Relaxed structures: In2Ga2Al3N7

In In2Ga2Al3N7, one Ga atom in 6 (site 1 of 2) was replaced by B, Ge or Sn. All runs used one cell of 42 atoms, in which the atoms and the lattice relaxed.

In2Ga2Al3N7 (R3m), relaxed in r2SCAN+SOC:
{"group": "R3m", "cell": {"a": 3.233, "c": 56.14}, "sites": [["Al", "3a", 0, 0, 0.0002], ["Al", "3a", 0, 0, 0.2892], ["Al", "3a", 0, 0, 0.8575], ["Ga", "3a", 0, 0, 0.4248], ["Ga", "3a", 0, 0, 0.712], ["In", "3a", 0, 0, 0.1414], ["In", "3a", 0, 0, 0.5731], ["N", "3a", 0, 0, 0.1028], ["N", "3a", 0, 0, 0.2562], ["N", "3a", 0, 0, 0.3902], ["N", "3a", 0, 0, 0.5343], ["N", "3a", 0, 0, 0.6773], ["N", "3a", 0, 0, 0.8244], ["N", "3a", 0, 0, 0.9666]]}

In2Ga2Al3N7 (R3m), relaxed in r2SCAN0+SOC:
{"group": "R3m", "cell": {"a": 3.216, "c": 55.769}, "sites": [["Al", "3a", 0, 0, 0.0001], ["Al", "3a", 0, 0, 0.2891], ["Al", "3a", 0, 0, 0.8574], ["Ga", "3a", 0, 0, 0.4249], ["Ga", "3a", 0, 0, 0.7121], ["In", "3a", 0, 0, 0.1414], ["In", "3a", 0, 0, 0.5731], ["N", "3a", 0, 0, 0.1029], ["N", "3a", 0, 0, 0.256], ["N", "3a", 0, 0, 0.3903], ["N", "3a", 0, 0, 0.5344], ["N", "3a", 0, 0, 0.6773], ["N", "3a", 0, 0, 0.8243], ["N", "3a", 0, 0, 0.9665]]}

B substituting for Ga (site 1 of 2) in In2Ga2Al3N7 (R3m), 1 in 6, relaxed in r2SCAN:
42
Lattice="-4.8059 2.7747 0.0001 4.8059 2.7747 0 1.6021 -0.925 -18.5514" pbc="T T T"
Al 0 1.845 -18.487
Al -3.2 1.852 -18.487
Al 3.2 1.852 -18.487
N -1.586 2.784 -17.888
N 1.586 2.784 -17.889
N 4.806 2.756 -17.888
Ga 4.806 2.743 -15.941
Ga -1.574 2.791 -15.94
Ga 1.575 2.791 -15.941
N -1.602 0.925 -15.375
N 1.602 0.925 -15.375
N 0 3.699 -15.106
Ga -1.602 0.925 -13.475
Ga 1.602 0.925 -13.475
B 0 3.7 -13.504
N 3.419 1.725 -12.948
N 0 2.098 -12.948
N 1.387 4.5 -12.948
In 3.231 1.834 -10.776
In 0 1.881 -10.776
In 1.575 4.609 -10.776
N 0 0.026 -9.832
N -1.624 2.762 -9.832
N 1.624 2.762 -9.832
Al 0 0.008 -7.978
Al -1.609 2.771 -7.978
Al 1.609 2.771 -7.978
N -1.602 0.925 -7.393
N 1.602 0.925 -7.393
N 0 3.7 -7.413
In 1.603 0.925 -5.22
In -0.001 3.7 -5.233
In 3.204 3.698 -5.22
N 3.207 1.848 -4.277
N 0 1.853 -4.283
N 1.599 4.623 -4.283
Al 3.205 1.849 -2.425
Al 0 1.851 -2.431
Al 1.601 4.624 -2.431
N 0.004 0.003 -1.819
N -1.602 2.77 -1.819
N 1.599 2.776 -1.819

B substituting for Ga (site 1 of 2) in In2Ga2Al3N7 (R3m), 1 in 6, relaxed in PBEsol:
42
Lattice="-4.8056 2.7745 0 4.8056 2.7746 0 1.602 -0.9249 -18.5366" pbc="T T T"
Al 0 1.844 -18.468
Al -3.199 1.853 -18.468
Al 3.199 1.852 -18.468
N -1.585 2.784 -17.87
N 1.585 2.784 -17.871
N 4.806 2.755 -17.87
Ga 4.806 2.74 -15.922
Ga -1.572 2.792 -15.922
Ga 1.572 2.792 -15.922
N -1.602 0.925 -15.36
N 1.602 0.925 -15.36
N 0 3.699 -15.085
Ga -1.602 0.925 -13.457
Ga 1.602 0.925 -13.457
B 0 3.699 -13.483
N 3.427 1.721 -12.938
N 0 2.108 -12.938
N 1.378 4.495 -12.938
In 3.232 1.833 -10.771
In 0 1.882 -10.771
In 1.574 4.608 -10.771
N 0 0.028 -9.83
N -1.626 2.76 -9.83
N 1.626 2.761 -9.83
Al 0 0.008 -7.971
Al -1.609 2.77 -7.971
Al 1.609 2.77 -7.971
N -1.602 0.924 -7.386
N 1.602 0.925 -7.386
N 0 3.699 -7.409
In 1.603 0.926 -5.221
In -0.001 3.7 -5.236
In 3.204 3.698 -5.221
N 3.207 1.848 -4.281
N 0 1.854 -4.288
N 1.598 4.622 -4.288
Al 3.205 1.849 -2.424
Al 0 1.851 -2.431
Al 1.601 4.624 -2.431
N 0.004 0.003 -1.82
N -1.602 2.77 -1.82
N 1.599 2.776 -1.82

B substituting for Ga (site 1 of 2) in In2Ga2Al3N7 (R3m), 1 in 6, relaxed in r2SCAN+SOC:
42
Lattice="-4.8054 2.7744 0.0001 4.8054 2.7744 0 1.6019 -0.9249 -18.5497" pbc="T T T"
Al 0 1.845 -18.485
Al -3.199 1.852 -18.485
Al 3.2 1.852 -18.485
N -1.586 2.784 -17.887
N 1.586 2.784 -17.887
N 4.806 2.756 -17.887
Ga 4.806 2.743 -15.939
Ga -1.574 2.79 -15.939
Ga 1.574 2.79 -15.939
N -1.602 0.925 -15.374
N 1.602 0.925 -15.374
N 0 3.699 -15.105
Ga -1.602 0.925 -13.474
Ga 1.602 0.925 -13.474
B 0 3.699 -13.502
N 3.419 1.725 -12.947
N 0 2.098 -12.947
N 1.387 4.5 -12.947
In 3.231 1.834 -10.775
In 0 1.881 -10.775
In 1.575 4.608 -10.775
N 0 0.026 -9.831
N -1.624 2.761 -9.831
N 1.624 2.761 -9.831
Al 0 0.008 -7.977
Al -1.608 2.77 -7.977
Al 1.609 2.77 -7.977
N -1.602 0.924 -7.392
N 1.602 0.925 -7.392
N 0 3.699 -7.412
In 1.603 0.925 -5.22
In -0.001 3.7 -5.233
In 3.204 3.698 -5.22
N 3.207 1.848 -4.277
N 0 1.853 -4.283
N 1.599 4.622 -4.283
Al 3.205 1.849 -2.425
Al 0 1.851 -2.431
Al 1.601 4.623 -2.431
N 0.004 0.003 -1.819
N -1.602 2.77 -1.819
N 1.599 2.776 -1.819

B substituting for Ga (site 1 of 2) in In2Ga2Al3N7 (R3m), 1 in 6, relaxed in HSE06:
42
Lattice="-4.8022 2.7726 0 4.8022 2.7726 0 1.6007 -0.9242 -18.5015" pbc="T T T"
Al 0 1.843 -18.441
Al -3.197 1.851 -18.441
Al 3.197 1.851 -18.441
N -1.584 2.782 -17.842
N 1.584 2.782 -17.842
N 4.802 2.753 -17.842
Ga 4.802 2.74 -15.894
Ga -1.572 2.789 -15.894
Ga 1.572 2.789 -15.894
N -1.601 0.924 -15.331
N 1.601 0.924 -15.331
N 0 3.697 -15.059
B 0 3.697 -13.456
Ga -1.601 0.924 -13.433
Ga 1.601 0.924 -13.433
N 3.418 1.723 -12.902
N 0 2.099 -12.902
N 1.384 4.496 -12.902
In 3.23 1.832 -10.739
In 0 1.881 -10.74
In 1.572 4.605 -10.74
N 0 0.027 -9.812
N -1.624 2.759 -9.812
N 1.624 2.759 -9.812
Al 0 0.008 -7.957
Al -1.608 2.768 -7.957
Al 1.608 2.769 -7.957
N -1.601 0.924 -7.368
N 1.601 0.924 -7.368
N 0 3.697 -7.389
In 1.602 0.925 -5.205
In -0.001 3.697 -5.219
In 3.201 3.696 -5.205
N 3.205 1.847 -4.278
N 0 1.852 -4.284
N 1.598 4.619 -4.284
Al 0 1.85 -2.432
Al 3.203 1.848 -2.425
Al 1.6 4.62 -2.432
N 0.004 0.003 -1.821
N -1.601 2.768 -1.821
N 1.598 2.774 -1.821

B substituting for Ga (site 1 of 2) in In2Ga2Al3N7 (R3m), 1 in 6, relaxed in r2SCAN0+SOC:
42
Lattice="-4.7797 2.7595 0 4.7797 2.7595 0 1.5933 -0.9199 -18.4289" pbc="T T T"
Al -3.182 1.842 -18.367
Al 0 1.835 -18.367
Al 3.183 1.842 -18.367
N 4.78 2.741 -17.768
N -1.577 2.769 -17.768
N 1.577 2.769 -17.768
Ga 4.78 2.728 -15.832
Ga -1.566 2.775 -15.832
Ga 1.566 2.775 -15.832
N -1.593 0.92 -15.27
N 1.593 0.92 -15.27
N 0 3.679 -15.007
Ga -1.593 0.92 -13.383
Ga 1.593 0.92 -13.383
B 0 3.679 -13.41
N 3.395 1.719 -12.853
N 0 2.08 -12.853
N 1.385 4.479 -12.853
In 3.214 1.824 -10.7
In 0 1.871 -10.7
In 1.566 4.583 -10.7
N 0 0.026 -9.774
N -1.616 2.746 -9.774
N 1.616 2.747 -9.774
Al 0 0.008 -7.928
Al -1.6 2.756 -7.928
Al 1.6 2.756 -7.928
N 0 3.679 -7.359
N -1.593 0.92 -7.339
N 1.593 0.92 -7.339
In 1.594 0.92 -5.185
In -0.001 3.68 -5.198
In 3.186 3.678 -5.185
N 0 1.843 -4.265
N 3.19 1.838 -4.26
N 1.59 4.597 -4.265
Al 0 1.841 -2.422
Al 3.187 1.839 -2.415
Al 1.592 4.599 -2.422
N 0.003 0.003 -1.811
N -1.594 2.755 -1.811
N 1.59 2.761 -1.811

Ge substituting for Ga (site 1 of 2) in In2Ga2Al3N7 (R3m), 1 in 6, relaxed in r2SCAN:
42
Lattice="-4.8535 2.8022 -0.0002 4.8534 2.8019 0.0001 1.6172 -0.9337 -18.8002" pbc="T T T"
N -1.615 2.805 -18.197
N 1.613 2.805 -18.197
N 4.853 2.798 -18.197
Ga 0 0.017 -16.26
Ga -1.633 2.794 -16.26
Ga 1.632 2.794 -16.26
N -1.618 0.934 -15.607
N 1.617 0.934 -15.607
N -0.001 3.736 -15.563
Ga -1.618 0.934 -13.666
Ga 1.617 0.934 -13.666
Ge -0.001 3.736 -13.665
N 3.291 1.836 -13.051
N -0.001 1.932 -13.052
N 1.562 4.638 -13.052
In -0.001 1.869 -10.802
In 3.236 1.868 -10.801
In 1.616 4.67 -10.802
N 0 0.001 -9.884
N -1.619 2.802 -9.885
N 1.618 2.802 -9.884
Al 0 0.001 -8.017
Al -1.619 2.802 -8.017
Al 1.618 2.802 -8.017
N -1.618 0.934 -7.454
N 1.618 0.934 -7.454
N 0 3.736 -7.456
In -1.618 0.934 -5.27
In 1.618 0.934 -5.27
In -0.001 3.736 -5.271
N -3.236 1.868 -4.338
N 0 1.868 -4.338
N 3.235 1.868 -4.337
Al -3.236 1.868 -2.492
Al 0 1.868 -2.492
Al 3.236 1.868 -2.491
N 0.001 0 -1.876
N -1.618 2.801 -1.876
N 1.617 2.802 -1.876
Al 0 0 -0.002
Al -1.618 2.802 -0.002
Al 1.618 2.802 -0.002

Ge substituting for Ga (site 1 of 2) in In2Ga2Al3N7 (R3m), 1 in 6, relaxed in PBEsol:
42
Lattice="-4.856 2.8036 -0.0003 4.8558 2.8033 0.0001 1.6178 -0.9341 -18.7758" pbc="T T T"
N -1.616 2.806 -18.171
N 1.614 2.806 -18.171
N 4.855 2.799 -18.171
Ga -0.001 0.017 -16.233
Ga -1.634 2.795 -16.233
Ga 1.632 2.795 -16.233
N -1.619 0.935 -15.583
N 1.618 0.935 -15.583
N -0.001 3.738 -15.54
Ga -1.619 0.935 -13.641
Ga 1.618 0.935 -13.64
Ge -0.001 3.738 -13.637
N 3.288 1.84 -13.024
N -0.001 1.929 -13.024
N 1.566 4.643 -13.024
In -0.001 1.871 -10.789
In 3.238 1.868 -10.788
In 1.616 4.672 -10.789
N -0.001 0.002 -9.878
N -1.621 2.803 -9.878
N 1.62 2.803 -9.878
Al 0 0.001 -8.005
Al -1.62 2.803 -8.006
Al 1.619 2.803 -8.005
N -1.619 0.935 -7.446
N 1.618 0.935 -7.446
N 0 3.738 -7.449
In -1.619 0.935 -5.27
In 1.618 0.935 -5.269
In -0.001 3.738 -5.271
N -3.238 1.869 -4.344
N 0 1.87 -4.344
N 3.237 1.869 -4.343
Al -3.237 1.869 -2.492
Al 0 1.869 -2.492
Al 3.237 1.869 -2.49
N 0.001 0 -1.879
N -1.619 2.803 -1.879
N 1.618 2.804 -1.879
Al 0.001 0 0.001
Al -1.619 2.803 0.001
Al 1.618 2.804 0.001

Ge substituting for Ga (site 1 of 2) in In2Ga2Al3N7 (R3m), 1 in 6, relaxed in r2SCAN+SOC:
42
Lattice="-4.8531 2.8019 -0.0002 4.8529 2.8017 0.0001 1.617 -0.9336 -18.7987" pbc="T T T"
N -1.614 2.804 -18.196
N 1.613 2.804 -18.195
N 4.852 2.797 -18.195
Ga 0 0.017 -16.258
Ga -1.633 2.794 -16.259
Ga 1.632 2.793 -16.259
N -1.618 0.934 -15.606
N 1.617 0.934 -15.606
N -0.001 3.736 -15.562
Ga -1.618 0.934 -13.665
Ga 1.617 0.934 -13.665
Ge -0.001 3.736 -13.664
N 3.29 1.836 -13.05
N -0.001 1.932 -13.05
N 1.562 4.638 -13.05
In -0.001 1.869 -10.801
In 3.236 1.868 -10.801
In 1.616 4.669 -10.801
N 0 0.001 -9.884
N -1.619 2.802 -9.884
N 1.618 2.802 -9.884
Al 0 0.001 -8.016
Al -1.619 2.802 -8.016
Al 1.618 2.802 -8.016
N -1.618 0.934 -7.453
N 1.617 0.934 -7.453
N 0 3.736 -7.455
In -1.618 0.934 -5.27
In 1.617 0.934 -5.27
In -0.001 3.736 -5.271
N -3.236 1.868 -4.338
N 0 1.868 -4.338
N 3.235 1.868 -4.337
Al -3.235 1.868 -2.492
Al 0 1.868 -2.492
Al 3.235 1.868 -2.491
N 0.001 0 -1.876
N -1.618 2.801 -1.876
N 1.617 2.802 -1.876
Al 0 0 -0.002
Al -1.618 2.802 -0.002
Al 1.618 2.802 -0.002

Sn substituting for Ga (site 1 of 2) in In2Ga2Al3N7 (R3m), 1 in 6, relaxed in r2SCAN:
42
Lattice="-4.8818 2.8185 -0.0002 4.8817 2.8183 0.0001 1.6267 -0.9392 -18.8665" pbc="T T T"
N 0 0.005 -18.3
N -1.632 2.817 -18.3
N 1.631 2.816 -18.3
Ga 0 0.026 -16.36
Ga -1.65 2.806 -16.36
Ga 1.649 2.806 -16.36
N 0 3.758 -15.751
N -1.628 0.94 -15.677
N 1.627 0.94 -15.677
Ga -1.628 0.94 -13.717
Ga 1.627 0.94 -13.717
Sn -0.001 3.758 -13.663
N 0 1.77 -13.019
N -3.16 1.934 -13.019
N 3.159 1.934 -13.019
In -3.248 1.883 -10.793
In 0 1.871 -10.793
In 3.247 1.883 -10.793
N -1.624 2.821 -9.891
N 1.623 2.821 -9.891
N 4.881 2.814 -9.891
Al -1.626 2.819 -8.023
Al 1.626 2.819 -8.023
Al 4.881 2.817 -8.023
N -1.627 0.94 -7.468
N 1.627 0.94 -7.468
N 0 3.758 -7.465
In -1.628 0.94 -5.282
In 1.627 0.939 -5.282
In 0 3.758 -5.28
N -3.254 1.879 -4.363
N 0 1.879 -4.363
N 3.254 1.879 -4.365
Al -3.254 1.879 -2.514
Al 0 1.879 -2.514
Al 3.254 1.879 -2.516
N -1.627 2.82 -1.907
N 1.628 2.818 -1.907
N 4.881 2.818 -1.907
Al -1.627 2.82 -0.03
Al 1.628 2.818 -0.03
Al 4.881 2.818 -0.03

Sn substituting for Ga (site 1 of 2) in In2Ga2Al3N7 (R3m), 1 in 6, relaxed in PBEsol:
42
Lattice="-4.883 2.8192 -0.0003 4.8828 2.8189 0.0001 1.6269 -0.9393 -18.8438" pbc="T T T"
N -0.001 0.005 -18.276
N -1.632 2.817 -18.277
N 1.631 2.817 -18.276
Ga -0.001 0.027 -16.335
Ga -1.651 2.806 -16.335
Ga 1.65 2.806 -16.335
N -1.628 0.94 -15.653
N 1.627 0.94 -15.653
N -0.001 3.759 -15.732
Ga -1.628 0.94 -13.694
Ga 1.627 0.94 -13.694
Sn -0.001 3.759 -13.643
N -0.001 1.771 -12.995
N -3.161 1.934 -12.995
N 3.16 1.934 -12.995
In -3.248 1.884 -10.78
In -0.001 1.871 -10.78
In 3.247 1.884 -10.78
N -1.624 2.822 -9.884
N 1.622 2.822 -9.884
N 4.882 2.814 -9.884
Al -1.627 2.82 -8.011
Al 1.626 2.82 -8.011
Al 4.883 2.817 -8.011
N -1.628 0.94 -7.46
N 1.627 0.94 -7.46
N 0 3.759 -7.456
In -1.628 0.94 -5.281
In 1.627 0.94 -5.281
In 0 3.759 -5.279
N -3.255 1.88 -4.368
N 0 1.879 -4.368
N 3.254 1.88 -4.37
Al -3.255 1.88 -2.513
Al 0 1.879 -2.513
Al 3.255 1.879 -2.515
N -1.628 2.82 -1.91
N 1.629 2.818 -1.91
N 4.882 2.818 -1.91
Al -1.628 2.821 -0.028
Al 1.629 2.818 -0.028
Al 4.882 2.818 -0.027

Sn substituting for Ga (site 1 of 2) in In2Ga2Al3N7 (R3m), 1 in 6, relaxed in r2SCAN+SOC:
42
Lattice="-4.8813 2.8182 -0.0002 4.8812 2.818 0.0001 1.6265 -0.9391 -18.8648" pbc="T T T"
N -0.001 0.005 -18.298
N -1.632 2.816 -18.299
N 1.63 2.816 -18.298
Ga 0 0.026 -16.358
Ga -1.65 2.806 -16.358
Ga 1.649 2.806 -16.358
N -1.628 0.94 -15.675
N 1.627 0.94 -15.675
N 0 3.758 -15.749
Ga -1.628 0.94 -13.715
Ga 1.627 0.94 -13.715
Sn -0.001 3.758 -13.662
N -0.001 1.77 -13.018
N -3.16 1.934 -13.018
N 3.159 1.934 -13.018
In -3.248 1.883 -10.792
In 0 1.871 -10.792
In 3.247 1.883 -10.792
N -1.624 2.821 -9.89
N 1.623 2.82 -9.89
N 4.881 2.814 -9.89
Al -1.626 2.819 -8.023
Al 1.626 2.819 -8.022
Al 4.881 2.817 -8.022
N -1.627 0.94 -7.467
N 1.627 0.939 -7.467
N 0 3.758 -7.464
In -1.627 0.94 -5.282
In 1.627 0.939 -5.281
In 0 3.758 -5.28
N -3.254 1.879 -4.363
N 0 1.878 -4.363
N 3.253 1.879 -4.365
Al -3.254 1.879 -2.514
Al 0 1.879 -2.514
Al 3.254 1.879 -2.516
N -1.627 2.819 -1.907
N 1.628 2.818 -1.907
N 4.88 2.817 -1.907
Al -1.627 2.82 -0.03
Al 1.628 2.817 -0.03
Al 4.88 2.817 -0.03
